Crystal record: EuFe6Co6C6 (R-3m)

The starting structure is that of DyCo12B6 (R-3m), with Dy replaced by Eu, B replaced by C, and the Co on one of its sites replaced by Fe.

VASP relaxed the atoms and the lattice in PBE+U, with PBE PAW potentials (C, Fe_pv, Co, Eu), a 520 eV cutoff, Gaussian smearing of 0.1 eV, U = 6 eV on Eu f and 5×5×5 k-points along the computed cell's own vectors. The spins are collinear and spin–orbit coupling is left out, so no moment has an orbital part. An atom's moment is the part within a sphere round it, so the atoms' moments needn't add up to the cell's. In a test, such moments on V to Ni lay typically 0.2 to 0.4 μB from measured ordered moments. In a test, a search of spin orders like the one below ended with antiparallel spins for three in four known antiferromagnets, and with parallel ones for seven in eight ferromagnets.

Computing times, on virtual CPUs of a shared server
Method | k-points | Work | Runs | Total CPU time
PBE+U (VASP) | 5×5×5 | 1 cell of 19 atoms, relaxed | 5 | 11 h
A total includes any relaxation, mostly from another method's geometry, and further runs for band edges, spin states, other properties or references, whose cells and meshes can differ.

The PBE+U formation energy is against the pure elements, each relaxed by the same method, and has no fitted corrections. In a test on known compounds, such values lay typically 0.05 eV per atom from measured enthalpies, and over 0.18 in one case of ten.

The crystal is trigonal (R-3m). Its 19-atom cell in JSON:
{"lattice_angstrom": [[4.6532, 2.6865, 2.4554], [-4.6532, 2.6865, 2.4554], [0.0, -5.373, 2.4554]], "species": ["C", "C", "C", "C", "C", "C", "Fe", "Fe", "Fe", "Fe", "Fe", "Fe", "Co", "Co", "Co", "Co", "Co", "Co", "Eu"], "fractional": [[0.3497, 0.7699, 0.7699], [0.7699, 0.3497, 0.7699], [0.7699, 0.7699, 0.3497], [0.6503, 0.2301, 0.2301], [0.2301, 0.6503, 0.2301], [0.2301, 0.2301, 0.6503], [0.8072, 0.5372, 0.5372], [0.5372, 0.8072, 0.5372], [0.5372, 0.5372, 0.8072], [0.1928, 0.4628, 0.4628], [0.4628, 0.1928, 0.4628], [0.4628, 0.4628, 0.1928], [0.8687, 0.5, 0.1313], [0.1313, 0.8687, 0.5], [0.5, 0.1313, 0.8687], [0.8687, 0.1313, 0.5], [0.5, 0.8687, 0.1313], [0.1313, 0.5, 0.8687], [0.0, 0.0, 0.0]]}

Spin moments in μB, in the same order of atoms:
PBE+U: 0.03 0.03 0.03 0.03 0.03 0.03 −0.94 −0.94 −0.94 −0.94 −0.94 −0.94 −0.15 −0.15 −0.15 −0.15 −0.15 −0.15 6.68

Property | Method and value
Net spin moment of the 19-atom cell | PBE+U gives 0.81 μB
Formation energy | PBE+U gives 0.087 eV/atom
Volume | PBE+U gives 9.69 Å³ per atom

In PBE+U the state given has antiparallel spins that don't cancel, and no gap or one of under 0.1 eV. Its spins started with sizes of 3 μB on Fe, 2.5 μB on Co and 7 μB on Eu. The crystal was first relaxed from a start with the spin of Eu opposed to those of the 3d metals, and one other pattern of signs was then tried at that geometry. The first state is the one given. The other had parallel spins, with a net moment of 12.45 μB for this cell, and lay 12 meV per atom of Eu or Fe above it. An order that wasn't tried may lie lower. The relaxation kept the symmetry of the atoms and their starting spins. Any distortions of under 0.02 Å were then averaged out.

As the formation energy is positive, the crystal is unstable against its elements in this method.